Magnetic moments of CsRbMnF4 (Pna21)

The starting structure is that of Rb2BeF4 (Pna21), with Be replaced by Mn, and the Rb on one of its sites replaced by Cs.

VASP relaxed the atoms and the lattice in PBE+U, with PBE PAW potentials (F, Mn_pv, Rb_sv, Cs_sv), a 520 eV cutoff, Gaussian smearing of 0.05 eV, U = 3.9 eV on Mn d and 3×2×4 k-points along the computed cell's own vectors. r2SCAN was run once at that geometry, with no U, from the same starting spins. The spins are collinear and spin–orbit coupling is left out, so no moment has an orbital part. An atom's moment is the part within a sphere round it, so the atoms' moments needn't add up to the cell's. In a test, such moments on V to Ni lay typically 0.2 to 0.4 μB from measured ordered moments. In a test, a search of spin orders like the one below ended with antiparallel spins for three in four known antiferromagnets, and with parallel ones for seven in eight ferromagnets.

Computing times, on virtual CPUs of a shared server
Method | k-points | Work | Runs | Total CPU time
PBE+U (VASP) | 3×2×4 | 1 cell of 28 atoms, relaxed | 6 | 5.5 h
r2SCAN (VASP) | 3×2×4 | 1 cell of 28 atoms, fixed geometry | 1 | 2.1 h
A total includes any relaxation, mostly from another method's geometry, and further runs for band edges, spin states, other properties or references, whose cells and meshes can differ.

The atoms moved far, or the cell changed much in shape, as it relaxed. So its bonds may not be those of the starting structure. The PBE+U formation energy is against the pure elements, each relaxed by the same method but with no U on Mn. It includes the fitted corrections of Wang et al. (2021) that the Materials Project uses: −0.462 eV for each F and −1.668 eV for each Mn. In a test on known compounds, such values lay typically 0.05 eV per atom from measured enthalpies, and over 0.18 in one case of ten. It doesn't show whether the crystal is stable against other compounds.

Property | Method and value
Net spin moment of the 28-atom cell | PBE+U gives 0.00 μB, r2SCAN gives 0.00 μB
Formation energy | PBE+U gives −2.952 eV/atom
Volume | PBE+U gives 20.87 Å³ per atom

In PBE+U the state given has antiparallel spins that cancel, and a gap at the computed k-points. Its spins started with sizes of 5 μB on Mn. The crystal was first relaxed from a start with parallel spins, and two other patterns of signs were then tried at that geometry. The lower lay 2 meV per atom of Mn below the first state, so it was relaxed in its turn and is the one given. The first had parallel spins, with a net moment of 20.00 μB for this cell. So small a difference leaves the true order open. The relaxation kept the symmetry of the atoms and their starting spins. Any distortions of under 0.02 Å were then averaged out.

The crystal is orthorhombic (Pna21). Its 28-atom cell in extended XYZ format, in Å:
28
Lattice="7.843 0 0 0 11.737 0 0 0 6.3466" pbc="T T T"
F 1.773 9.896 3.489
F 6.07 1.841 0.316
F 2.149 4.027 0.316
F 5.694 7.71 3.489
F 1.944 9.525 6.314
F 5.899 2.212 3.141
F 1.977 3.656 3.141
F 5.866 8.081 6.314
F 3.996 11.735 3.514
F 3.847 0.002 0.341
F 7.769 5.867 0.341
F 0.074 5.87 3.514
F 2.609 6.674 1.93
F 5.234 5.063 5.103
F 1.313 0.805 5.103
F 6.53 10.932 1.93
Mn 2.618 10.967 5.022
Mn 5.225 0.77 1.849
Mn 1.304 5.098 1.849
Mn 6.539 6.639 5.022
Rb 4.011 9.152 1.85
Rb 3.832 2.585 5.023
Rb 7.754 3.283 5.023
Rb 0.089 8.454 1.85
Cs 2.701 6.807 5.057
Cs 5.142 4.93 1.884
Cs 1.22 0.939 1.884
Cs 6.623 10.798 5.057

Spin moments in μB, in the same order of atoms:
PBE+U: 0.03 −0.03 0.03 −0.03 0.03 −0.03 0.03 −0.03 0.00 0.00 0.00 0.00 0.04 −0.04 0.04 −0.04 4.63 −4.63 4.63 −4.63 0.00 0.00 0.00 0.00 0.00 0.00 0.00 0.00
r2SCAN: 0.04 −0.04 0.04 −0.04 0.04 −0.04 0.04 −0.04 0.00 0.00 0.00 0.00 0.05 −0.05 0.05 −0.05 4.55 −4.55 4.55 −4.55 0.00 0.00 0.00 0.00 0.00 0.00 0.00 0.00